Relaxed structures: Ni2CuSn

In Ni2CuSn, every Sn atom was replaced by Al, In or Pb. Each began in the structure of Ni2CuSn, and the atoms and the lattice relaxed within its symmetry.

Ni2CuSn (Pmmn), relaxed in PBEsol (VASP):
{"group": "Pmmn", "origin": 2, "cell": {"a": 4.273, "b": 5.401, "c": 4.435}, "sites": [["Cu", "2a", 0.25, 0.25, 0.7068], ["Ni", "4e", 0.25, 0.5004, 0.1866], ["Sn", "2b", 0.25, 0.75, 0.6907]]}

Ni2CuSn (Pmmn), relaxed in mBEEF (VASP):
{"group": "Pmmn", "origin": 2, "cell": {"a": 4.274, "b": 5.404, "c": 4.42}, "sites": [["Cu", "2a", 0.25, 0.25, 0.7235], ["Ni", "4e", 0.25, 0.5006, 0.196], ["Sn", "2b", 0.25, 0.75, 0.6977]]}

Ni2CuAl (Pmmn), relaxed in PBEsol (VASP):
{"group": "Pmmn", "origin": 2, "cell": {"a": 4.081, "b": 5.225, "c": 4.208}, "sites": [["Al", "2b", 0.25, 0.75, 0.6961], ["Cu", "2a", 0.25, 0.25, 0.6986], ["Ni", "4e", 0.25, 0.501, 0.1931]]}

Ni2CuAl (Pmmn), relaxed in mBEEF (VASP):
{"group": "Pmmn", "origin": 2, "cell": {"a": 4.058, "b": 5.21, "c": 4.214}, "sites": [["Al", "2b", 0.25, 0.75, 0.6941], ["Cu", "2a", 0.25, 0.25, 0.6895], ["Ni", "4e", 0.25, 0.5014, 0.1883]]}

Ni2CuIn (Pmmn), relaxed in PBEsol (VASP):
{"group": "Pmmn", "origin": 2, "cell": {"a": 4.241, "b": 5.381, "c": 4.481}, "sites": [["Cu", "2a", 0.25, 0.25, 0.707], ["In", "2b", 0.25, 0.75, 0.6754], ["Ni", "4e", 0.25, 0.5027, 0.1731]]}

Ni2CuIn (Pmmn), relaxed in mBEEF (VASP):
{"group": "Pmmn", "origin": 2, "cell": {"a": 4.246, "b": 5.412, "c": 4.478}, "sites": [["Cu", "2a", 0.25, 0.25, 0.7148], ["In", "2b", 0.25, 0.75, 0.6809], ["Ni", "4e", 0.25, 0.5034, 0.1792]]}

Ni2CuPb (Pmmn), relaxed in PBEsol (VASP):
{"group": "Pmmn", "origin": 2, "cell": {"a": 4.299, "b": 5.455, "c": 4.635}, "sites": [["Cu", "2a", 0.25, 0.25, 0.7232], ["Ni", "4e", 0.25, 0.5046, 0.1718], ["Pb", "2b", 0.25, 0.75, 0.6738]]}

Ni2CuPb (Pmmn), relaxed in mBEEF (VASP):
{"group": "Pmmn", "origin": 2, "cell": {"a": 4.291, "b": 5.465, "c": 4.646}, "sites": [["Cu", "2a", 0.25, 0.25, 0.7236], ["Ni", "4e", 0.25, 0.5053, 0.1729], ["Pb", "2b", 0.25, 0.75, 0.6763]]}

Ni2CuAl (Pmmn), held on the lattice of Ni2CuSn, relaxed in r2SCAN (VASP):
{"group": "Pmmn", "origin": 2, "cell": {"a": 4.296, "b": 5.442, "c": 4.436}, "sites": [["Al", "2b", 0.25, 0.75, 0.6999], ["Cu", "2a", 0.25, 0.25, 0.6995], ["Ni", "4e", 0.25, 0.5016, 0.1937]]}

Ni2CuAl (Pmmn), held on the lattice of Ni2CuSn, relaxed in PBEsol (VASP):
{"group": "Pmmn", "origin": 2, "cell": {"a": 4.273, "b": 5.401, "c": 4.435}, "sites": [["Al", "2b", 0.25, 0.75, 0.6943], ["Cu", "2a", 0.25, 0.25, 0.6972], ["Ni", "4e", 0.25, 0.5016, 0.1885]]}
